Relaxed structures: Pd3In7

In Pd3In7, one Pd atom in 12 was replaced by Sb or Bi. All runs used one cell of 40 atoms, in which the atoms and the lattice relaxed.

Pd3In7 (Im-3m), relaxed in vdW-DF2 (VASP):
{"group": "Im-3m", "cell": {"a": 10.049}, "sites": [["In", "12d", 0, 0.25, 0.5], ["In", "16f", 0.1626, 0.1626, 0.1626], ["Pd", "12e", 0, 0, 0.3457]]}

Sb substituting for Pd in Pd3In7 (Im-3m), 1 in 12, relaxed in r2SCAN (our DFT code):
{"group": "P4mm", "cell": {"a": 9.571, "c": 9.623}, "sites": [["In", "2c", 0, 0.5, 0.2452], ["In", "2c", 0, 0.5, 0.7513], ["In", "4d", 0.1631, 0.1631, 0.1686], ["In", "4d", 0.1797, 0.1797, 0.8544], ["In", "4d", 0.3394, 0.3394, 0.6589], ["In", "4d", 0.3401, 0.3401, 0.3368], ["In", "4e", 0, 0.2613, 0.47], ["In", "4f", 0.2515, 0.5, 0.002], ["Pd", "1a", 0, 0, 0.3571], ["Pd", "1b", 0.5, 0.5, 0.1507], ["Pd", "1b", 0.5, 0.5, 0.8465], ["Pd", "4e", 0, 0.3476, 0.0035], ["Pd", "4f", 0.1534, 0.5, 0.5011], ["Sb", "1a", 0, 0, 0.6716]]}

Sb substituting for Pd in Pd3In7 (Im-3m), 1 in 12, relaxed in PBEsol (our DFT code):
{"group": "P4mm", "cell": {"a": 9.485, "c": 9.581}, "sites": [["In", "2c", 0, 0.5, 0.2468], ["In", "2c", 0, 0.5, 0.7508], ["In", "4d", 0.1636, 0.1636, 0.1675], ["In", "4d", 0.1791, 0.1791, 0.8547], ["In", "4d", 0.3389, 0.3389, 0.659], ["In", "4d", 0.3398, 0.3398, 0.3368], ["In", "4e", 0, 0.2593, 0.4718], ["In", "4f", 0.2517, 0.5, 0.002], ["Pd", "1a", 0, 0, 0.351], ["Pd", "1b", 0.5, 0.5, 0.1506], ["Pd", "1b", 0.5, 0.5, 0.8466], ["Pd", "4e", 0, 0.3489, 0.0038], ["Pd", "4f", 0.1529, 0.5, 0.5009], ["Sb", "1a", 0, 0, 0.6706]]}

Sb substituting for Pd in Pd3In7 (Im-3m), 1 in 12, relaxed in vdW-DF2 (VASP):
{"group": "P4mm", "cell": {"a": 10.102, "c": 10.332}, "sites": [["In", "2c", 0, 0.5, 0.2464], ["In", "2c", 0, 0.5, 0.7486], ["In", "4d", 0.1635, 0.1635, 0.1655], ["In", "4d", 0.1788, 0.1788, 0.8565], ["In", "4d", 0.3389, 0.3389, 0.6589], ["In", "4d", 0.339, 0.339, 0.3359], ["In", "4e", 0, 0.2576, 0.4756], ["In", "4f", 0.2513, 0.5, 0.0016], ["Pd", "1a", 0, 0, 0.338], ["Pd", "1b", 0.5, 0.5, 0.1513], ["Pd", "1b", 0.5, 0.5, 0.8435], ["Pd", "4e", 0, 0.3474, 0.0049], ["Pd", "4f", 0.1576, 0.5, 0.4998], ["Sb", "1a", 0, 0, 0.6829]]}

Sb substituting for Pd in Pd3In7 (Im-3m), 1 in 12, relaxed in HSE06 (our DFT code):
{"group": "P4mm", "cell": {"a": 9.583, "c": 9.606}, "sites": [["In", "2c", 0, 0.5, 0.2448], ["In", "2c", 0, 0.5, 0.7516], ["In", "4d", 0.1628, 0.1628, 0.1694], ["In", "4d", 0.1793, 0.1793, 0.8535], ["In", "4d", 0.3396, 0.3396, 0.6585], ["In", "4d", 0.3404, 0.3404, 0.3361], ["In", "4e", 0, 0.2619, 0.4711], ["In", "4f", 0.2513, 0.5, 0.0022], ["Pd", "1a", 0, 0, 0.3619], ["Pd", "1b", 0.5, 0.5, 0.1498], ["Pd", "1b", 0.5, 0.5, 0.8467], ["Pd", "4e", 0, 0.3475, 0.0034], ["Pd", "4f", 0.153, 0.5, 0.5006], ["Sb", "1a", 0, 0, 0.6695]]}

Bi substituting for Pd in Pd3In7 (Im-3m), 1 in 12, relaxed in r2SCAN (our DFT code):
{"group": "P4mm", "cell": {"a": 9.552, "c": 9.72}, "sites": [["Bi", "1a", 0, 0, 0.6717], ["In", "2c", 0, 0.5, 0.2462], ["In", "2c", 0, 0.5, 0.7503], ["In", "4d", 0.1639, 0.1639, 0.1663], ["In", "4d", 0.1813, 0.1813, 0.8584], ["In", "4d", 0.3391, 0.3391, 0.6597], ["In", "4d", 0.3398, 0.3398, 0.3386], ["In", "4e", 0, 0.2601, 0.4657], ["In", "4f", 0.252, 0.5, 0.0028], ["Pd", "1a", 0, 0, 0.3441], ["Pd", "1b", 0.5, 0.5, 0.152], ["Pd", "1b", 0.5, 0.5, 0.8478], ["Pd", "4e", 0, 0.3494, 0.0046], ["Pd", "4f", 0.1535, 0.5, 0.5018]]}

Bi substituting for Pd in Pd3In7 (Im-3m), 1 in 12, relaxed in PBEsol (our DFT code):
{"group": "P4mm", "cell": {"a": 9.481, "c": 9.644}, "sites": [["Bi", "1a", 0, 0, 0.6701], ["In", "2c", 0, 0.5, 0.2474], ["In", "2c", 0, 0.5, 0.7502], ["In", "4d", 0.164, 0.164, 0.1662], ["In", "4d", 0.181, 0.181, 0.8583], ["In", "4d", 0.3388, 0.3388, 0.6594], ["In", "4d", 0.3396, 0.3396, 0.338], ["In", "4e", 0, 0.2594, 0.4673], ["In", "4f", 0.252, 0.5, 0.0027], ["Pd", "1a", 0, 0, 0.3438], ["Pd", "1b", 0.5, 0.5, 0.1517], ["Pd", "1b", 0.5, 0.5, 0.8477], ["Pd", "4e", 0, 0.3502, 0.0047], ["Pd", "4f", 0.1531, 0.5, 0.5013]]}

Bi substituting for Pd in Pd3In7 (Im-3m), 1 in 12, relaxed in vdW-DF2 (VASP):
{"group": "P4mm", "cell": {"a": 10.123, "c": 10.335}, "sites": [["Bi", "1a", 0, 0, 0.6748], ["In", "2c", 0, 0.5, 0.2455], ["In", "2c", 0, 0.5, 0.7485], ["In", "4d", 0.1631, 0.1631, 0.1663], ["In", "4d", 0.18, 0.18, 0.8583], ["In", "4d", 0.3391, 0.3391, 0.3362], ["In", "4d", 0.3392, 0.3392, 0.6596], ["In", "4e", 0, 0.2612, 0.4721], ["In", "4f", 0.2514, 0.5, 0.0018], ["Pd", "1a", 0, 0, 0.3406], ["Pd", "1b", 0.5, 0.5, 0.1519], ["Pd", "1b", 0.5, 0.5, 0.8447], ["Pd", "4e", 0, 0.3475, 0.0052], ["Pd", "4f", 0.1586, 0.5, 0.5005]]}

Bi substituting for Pd in Pd3In7 (Im-3m), 1 in 12, relaxed in HSE06 (our DFT code):
{"group": "P4mm", "cell": {"a": 9.559, "c": 9.718}, "sites": [["Bi", "1a", 0, 0, 0.6706], ["In", "2c", 0, 0.5, 0.2464], ["In", "2c", 0, 0.5, 0.7502], ["In", "4d", 0.1637, 0.1637, 0.1664], ["In", "4d", 0.1804, 0.1804, 0.8582], ["In", "4d", 0.3391, 0.3391, 0.6596], ["In", "4d", 0.34, 0.34, 0.3382], ["In", "4e", 0, 0.2597, 0.4667], ["In", "4f", 0.2518, 0.5, 0.0031], ["Pd", "1a", 0, 0, 0.3445], ["Pd", "1b", 0.5, 0.5, 0.1513], ["Pd", "1b", 0.5, 0.5, 0.8483], ["Pd", "4e", 0, 0.3499, 0.0047], ["Pd", "4f", 0.153, 0.5, 0.5012]]}
